Relaxed structures: SrBiO2Br

In SrBiO2Br, one Bi atom in 6 was replaced by Ti or Sb. All runs used one cell of 30 atoms, in which the atoms and the lattice relaxed.

SrBiO2Br (P21/m), relaxed in vdW-DF3-opt1 (Quantum ESPRESSO):
{"group": "P2_1/m", "cell": {"a": 6.95, "b": 4.257, "c": 7.88, "beta": 105.12}, "sites": [["Bi", "2e", 0.1636, 0.25, 0.9115], ["Br", "2e", 0.4367, 0.75, 0.7042], ["O", "2e", 0.0088, 0.75, 0.3499], ["O", "2e", 0.0352, 0.75, 0.91], ["Sr", "2e", 0.1757, 0.25, 0.4207]]}

Ti substituting for Bi in SrBiO2Br (P21/m), 1 in 6, spin-polarized, relaxed in HSE06 (our DFT code):
30
Lattice="7.1583 -4.2004 -0.0056 -2.09 4.2089 7.6704 -7.1709 -8.4204 -0.0011" pbc="T T T"
O -0.382 -9.496 0.646
Bi -1.335 -11.558 0.715
Bi -1.218 -7.373 0.663
O -0.372 -5.226 0.661
Bi -1.317 -3.15 0.73
O -0.49 -1.048 0.773
Br -3.785 -9.467 2.194
Br 3.394 -5.26 2.287
Br -3.75 -5.24 2.279
O -0.626 -7.373 2.641
O -0.668 -3.173 2.692
O -0.673 1.083 2.683
Sr 0.399 -1.039 3.225
Sr -6.737 -5.271 3.332
Sr 0.412 -5.266 3.267
Sr -2.475 -7.364 4.346
Sr -2.437 -3.156 4.446
Sr 4.674 -3.14 4.379
O -1.412 -9.459 5.004
O -1.421 -5.291 5.028
O -1.432 -1.022 5.03
Br -5.417 -3.134 5.381
Br 1.683 -3.143 5.386
Br 1.75 1.001 5.353
Ti -1.415 3.162 6.836
O -1.703 -7.502 6.988
Bi -0.769 -5.331 6.983
O -1.545 -3.155 7.038
Bi -0.77 -0.991 6.98
O -1.701 1.204 6.99

Ti substituting for Bi in SrBiO2Br (P21/m), 1 in 6, spin-polarized, relaxed in PBEsol (our DFT code):
30
Lattice="7.0143 -4.1764 -0.0221 -2.0641 4.1876 7.6115 -7.032 -8.382 0.0149" pbc="T T T"
O -0.371 -9.454 0.674
Bi -1.247 -7.34 0.661
O -0.374 -5.201 0.679
Bi -1.345 -3.133 0.724
Bi 5.663 -3.115 0.694
O -0.477 -1.039 0.769
Br -3.683 -9.421 2.179
Br -3.658 -5.217 2.232
Br 3.338 -5.225 2.225
O -0.636 -7.341 2.654
O -0.674 -3.148 2.697
O -0.681 1.072 2.692
Sr 0.393 -5.24 3.224
Sr 0.393 -1.031 3.192
Sr -6.601 -5.253 3.295
Sr -2.446 -7.335 4.337
Sr -2.404 -3.137 4.429
Sr 4.558 -3.117 4.351
O -1.369 -9.417 4.956
O -1.4 -5.265 4.954
O -1.403 -1.013 4.958
Br 1.68 0.989 5.328
Br -5.338 -3.106 5.365
Br 1.602 -3.139 5.38
Ti -1.383 3.146 6.779
O -1.685 -7.476 6.905
Bi -0.723 -5.307 6.92
Bi -0.725 -0.982 6.922
O -1.675 1.206 6.916
O -1.527 -3.142 6.959

Ti substituting for Bi in SrBiO2Br (P21/m), 1 in 6, spin-polarized, relaxed in r2SCAN (our DFT code):
30
Lattice="7.1137 -4.1973 -0.0153 -2.0824 4.2144 7.6695 -7.1404 -8.4383 0.0039" pbc="T T T"
O -0.388 -9.51 0.656
Bi -1.24 -7.381 0.657
O -0.38 -5.231 0.667
Bi -1.335 -3.151 0.725
Bi 5.777 -3.132 0.702
O -0.486 -1.048 0.771
Br -3.766 -9.473 2.197
Br 3.377 -5.257 2.283
Br -3.722 -5.244 2.278
O -0.643 -7.383 2.644
O -0.68 -3.172 2.695
O -0.681 1.082 2.688
Sr 0.397 -1.04 3.22
Sr -6.702 -5.289 3.319
Sr 0.4 -5.273 3.255
Sr -2.479 -7.375 4.355
Sr 4.633 -3.132 4.379
Sr -2.437 -3.157 4.454
O -1.4 -9.472 4.996
O -1.419 -5.296 5.017
O -1.423 -1.021 5.022
Br 1.719 1.006 5.349
Br 1.647 -3.153 5.385
Br -5.412 -3.148 5.381
Ti -1.395 3.165 6.834
O -1.709 -7.514 6.969
Bi -0.757 -5.34 6.98
O -1.543 -3.159 7.028
Bi -0.754 -0.99 6.98
O -1.693 1.209 6.98

Sb substituting for Bi in SrBiO2Br (P21/m), 1 in 6, relaxed in PBEsol (our DFT code):
30
Lattice="6.9929 -4.2335 0.0305 -2.0089 4.2321 7.5711 -6.9909 -8.4636 -0.0294" pbc="T T T"
O -0.462 -1.053 0.61
Bi -1.335 -11.602 0.678
O -0.395 -9.532 0.69
Bi -1.285 -7.42 0.676
O -0.411 -5.288 0.677
Bi -1.331 -3.2 0.671
Br -3.643 -5.29 2.228
Br 3.367 -5.287 2.239
Br -3.589 -9.529 2.278
O -0.632 -3.164 2.635
O -0.643 1.057 2.646
O -0.628 -7.415 2.656
Sr -6.602 -5.294 3.211
Sr 0.398 -5.292 3.187
Sr 0.405 -1.051 3.167
Sr -2.4 -7.405 4.381
Sr -2.377 -3.171 4.383
Sr 4.591 -3.182 4.413
O -1.362 -5.295 4.922
O -1.354 -1.053 4.917
O -1.392 -9.524 5.008
Br 1.622 -3.179 5.347
Br -5.329 -3.128 5.294
Br 1.642 1.02 5.324
O -1.601 -7.445 6.882
Bi -0.677 -5.312 6.89
O -1.549 -3.177 6.899
Bi -0.682 -1.042 6.889
O -1.601 1.098 6.882
Sb -0.848 3.179 6.901

Sb substituting for Bi in SrBiO2Br (P21/m), 1 in 6, relaxed in vdW-DF3-opt1 (Quantum ESPRESSO):
30
Lattice="6.9604 -4.2482 0.0048 -2.0287 4.2441 7.5793 -6.9559 -8.4889 -0.001" pbc="T T T"
O -0.468 -1.057 0.61
Bi -1.34 -11.64 0.672
O -0.401 -9.561 0.688
Bi -1.299 -7.443 0.671
O -0.418 -5.303 0.67
Bi -1.337 -3.209 0.664
Br -3.638 -5.307 2.245
Br 3.341 -5.309 2.23
Br -3.587 -9.559 2.29
O -0.641 -3.175 2.64
O -0.652 1.059 2.649
O -0.637 -7.439 2.661
Sr -6.583 -5.31 3.234
Sr 0.384 -5.309 3.183
Sr 0.391 -1.055 3.164
Sr -2.404 -7.429 4.394
Sr -2.382 -3.182 4.397
Sr 4.554 -3.194 4.399
O -1.37 -5.312 4.928
O -1.364 -1.057 4.92
O -1.398 -9.554 5.016
Br 1.599 -3.188 5.341
Br -5.323 -3.142 5.32
Br 1.616 1.027 5.324
O -1.608 -7.466 6.896
Bi -0.685 -5.329 6.907
O -1.561 -3.188 6.914
Bi -0.692 -1.046 6.903
O -1.611 1.096 6.896
Sb -0.849 3.187 6.919

Sb substituting for Bi in SrBiO2Br (P21/m), 1 in 6, relaxed in r2SCAN (our DFT code, second run):
30
Lattice="7.1057 -4.2571 0.0459 -2.0262 4.2535 7.6169 -7.1018 -8.5075 -0.0425" pbc="T T T"
O -0.483 -1.06 0.59
Bi -1.327 -11.66 0.677
O -0.4 -9.582 0.677
Bi -1.274 -7.46 0.677
O -0.415 -5.314 0.663
Bi -1.324 -3.221 0.667
Br -3.641 -9.581 2.322
Br -3.704 -5.319 2.273
Br 3.42 -5.317 2.298
O -0.634 -3.18 2.625
O -0.643 1.061 2.636
O -0.627 -7.456 2.651
Sr -6.702 -5.322 3.231
Sr 0.412 -5.32 3.212
Sr 0.421 -1.057 3.189
Sr -2.427 -7.444 4.404
Sr -2.402 -3.188 4.403
Sr 4.677 -3.201 4.45
O -1.373 -5.322 4.978
O -1.365 -1.06 4.97
O -1.41 -9.574 5.072
Br 1.667 -3.195 5.35
Br -5.392 -3.145 5.285
Br 1.688 1.025 5.329
O -1.614 -7.488 6.94
Bi -0.7 -5.342 6.941
Bi -0.706 -1.046 6.937
O -1.617 1.104 6.938
O -1.553 -3.195 6.963
Sb -0.883 3.195 6.956
